Relaxed structures: Ga4P3As

The amount of Zn in Ga4P3As was varied, by putting it in place of one Ga atom in cells of 32, 16 and 8 atoms. In each cell the atoms and the lattice relaxed.

Ga4P3As (I-42m), relaxed in HSE06:
{"group": "I-42m", "cell": {"a": 5.519, "c": 11.033}, "sites": [["As", "2b", 0, 0, 0.5], ["Ga", "8i", 0.244, 0.244, 0.8729], ["P", "2a", 0, 0, 0], ["P", "4d", 0, 0.5, 0.25]]}

Zn substituting for Ga in Ga4P3As (I-42m), 6.25% Zn, relaxed in r2SCAN:
32
Lattice="5.4943 -5.4943 0 -5.4761 -5.4761 0.0022 -0.0068 5.4875 -11.0576" pbc="T T T"
P 0.02 -5.474 -11.039
Ga -1.332 -4.155 -9.655
Ga -4.155 -1.332 -9.655
Ga 1.358 -1.341 -9.662
Ga -1.341 1.358 -9.662
P 0.002 -2.735 -8.3
P -2.735 0.002 -8.3
P 2.737 0.004 -8.278
P 0.004 2.737 -8.278
Ga 1.413 -4.081 -6.957
Ga -1.399 -1.399 -6.932
Ga 4.086 -1.408 -6.936
Ga 1.401 1.401 -6.915
As 0.02 -5.474 -5.538
P 2.742 -2.752 -5.541
P -2.733 -2.733 -5.514
As -0.002 -0.002 -5.51
Ga 1.401 -6.892 -4.112
Ga -1.398 -4.094 -4.112
Ga 4.092 -4.066 -4.113
Ga 1.428 -1.403 -4.113
P 0.02 -8.229 -2.76
P -2.735 -5.475 -2.76
P 2.755 -5.488 -2.758
P 0.006 -2.739 -2.758
Ga -1.325 -6.819 -1.435
Zn -4.158 -4.158 -1.436
Ga 1.347 -4.147 -1.402
Ga -1.334 -1.334 -1.389
As -2.723 -8.217 0
P 0.007 -5.488 -0.002
As -2.755 -2.755 -0.004

Zn substituting for Ga in Ga4P3As (I-42m), 6.25% Zn, relaxed in PBEsol:
32
Lattice="5.4797 -5.4797 0 -5.4651 -5.4651 0.0018 -0.0054 5.4743 -11.0276" pbc="T T T"
P 0.023 -5.457 -11.017
Ga -1.328 -4.149 -9.629
Ga -4.149 -1.328 -9.629
Ga 1.355 -1.338 -9.637
Ga -1.338 1.355 -9.637
P 0.001 -2.729 -8.28
P -2.729 0.001 -8.28
P 2.73 0.004 -8.257
P 0.004 2.73 -8.257
Ga 1.41 -4.07 -6.941
Ga -1.398 -1.398 -6.915
Ga 4.075 -1.404 -6.917
Ga 1.4 1.4 -6.897
As 0.018 -5.461 -5.522
P -2.727 -2.727 -5.499
P 2.734 -2.745 -5.525
As -0.003 -0.003 -5.494
Ga 1.396 -6.877 -4.098
Ga -1.398 -4.084 -4.098
Ga 4.079 -4.054 -4.099
Ga 1.426 -1.4 -4.099
P 0.021 -8.215 -2.748
P -2.735 -5.458 -2.748
P 2.748 -5.476 -2.75
P 0.004 -2.731 -2.75
Ga -1.323 -6.802 -1.433
Zn -4.152 -4.152 -1.431
Ga 1.341 -4.138 -1.4
Ga -1.33 -1.33 -1.378
As -2.719 -8.198 -0.001
P 0.005 -5.475 -0.002
As -2.757 -2.757 -0.013

Zn substituting for Ga in Ga4P3As (I-42m), 12.5% Zn, relaxed in r2SCAN:
16
Lattice="-2.7515 2.7616 -5.5336 2.7616 -2.7515 -5.5336 -5.4419 -5.4419 0.0101" pbc="T T T"
P -5.424 -5.424 -11.04
P -2.688 -5.452 -8.281
P -5.452 -2.688 -8.281
P 0.028 -2.73 -8.284
P -2.73 0.028 -8.284
Ga -4.04 -4.04 -6.971
Ga -1.385 -1.385 -6.932
As -5.427 -5.427 -5.509
P -2.719 -2.719 -5.517
Ga -4.007 -6.851 -4.117
Ga -1.369 -4.083 -4.127
Ga -6.851 -4.007 -4.117
Ga -4.083 -1.369 -4.127
Zn -4.133 -4.133 -1.448
Ga -1.325 -1.325 -1.407
As -2.731 -2.731 0.005

Zn substituting for Ga in Ga4P3As (I-42m), 12.5% Zn, relaxed in PBEsol:
16
Lattice="-2.7465 2.7537 -5.5126 2.7537 -2.7465 -5.5126 -5.4305 -5.4305 0.0072" pbc="T T T"
P -5.41 -5.41 -11.007
P 0.026 -2.727 -8.254
P -2.727 0.026 -8.254
Ga -4.032 -4.032 -6.949
Ga -1.385 -1.385 -6.907
As -5.416 -5.416 -5.489
P -2.716 -2.716 -5.496
Ga -3.997 -6.839 -4.104
Ga -1.367 -4.076 -4.113
Ga -6.839 -3.997 -4.104
Ga -4.076 -1.367 -4.113
P -2.701 -5.435 -2.734
P -5.435 -2.701 -2.734
Zn -4.126 -4.126 -1.445
Ga -1.321 -1.321 -1.399
As -2.733 -2.733 -0.003

Zn substituting for Ga in Ga4P3As (I-42m), 12.5% Zn, relaxed in HSE06:
16
Lattice="-2.763 2.7701 -5.5056 2.7701 -2.763 -5.5056 -5.5028 -5.5028 0.0071" pbc="T T T"
P -5.491 -5.491 -10.996
P -2.736 -5.5 -8.254
P -5.5 -2.736 -8.254
P 0.018 -2.756 -8.244
P -2.756 0.018 -8.244
Ga -4.087 -4.087 -6.935
Ga -1.402 -1.402 -6.898
As -5.49 -5.49 -5.489
P -2.751 -2.751 -5.496
Ga -4.064 -6.922 -4.096
Ga -6.922 -4.064 -4.096
Ga -1.392 -4.117 -4.104
Ga -4.117 -1.392 -4.104
Zn -4.177 -4.177 -1.426
Ga -1.342 -1.342 -1.375
As -2.763 -2.763 -0.007

Zn substituting for Ga in Ga4P3As (I-42m), 25% Zn, relaxed in r2SCAN:
8
Lattice="5.4584 -0.0339 -0.0042 -0.0339 5.4584 -0.0042 2.7423 -2.75 5.5517" pbc="T T T"
P 5.464 -0.029 0.011
As 2.705 2.705 -0.003
Ga 4.12 1.308 1.413
Ga 1.308 4.12 1.413
P 2.733 -0.016 2.786
P 5.442 2.699 2.782
Zn 4.051 -1.441 4.106
Ga 6.849 1.357 4.114

Zn substituting for Ga in Ga4P3As (I-42m), 25% Zn, relaxed in PBEsol:
8
Lattice="5.4377 -0.0362 -0.0025 -0.0362 5.4377 -0.0025 2.7349 -2.739 5.54" pbc="T T T"
P 0.01 0.01 0.012
Ga 4.106 1.302 1.412
Ga 1.302 4.106 1.412
P 2.727 -0.021 2.785
P 5.417 2.691 2.783
Zn 4.037 -1.437 4.095
Ga 6.825 1.351 4.107
As 5.422 -0.052 5.535
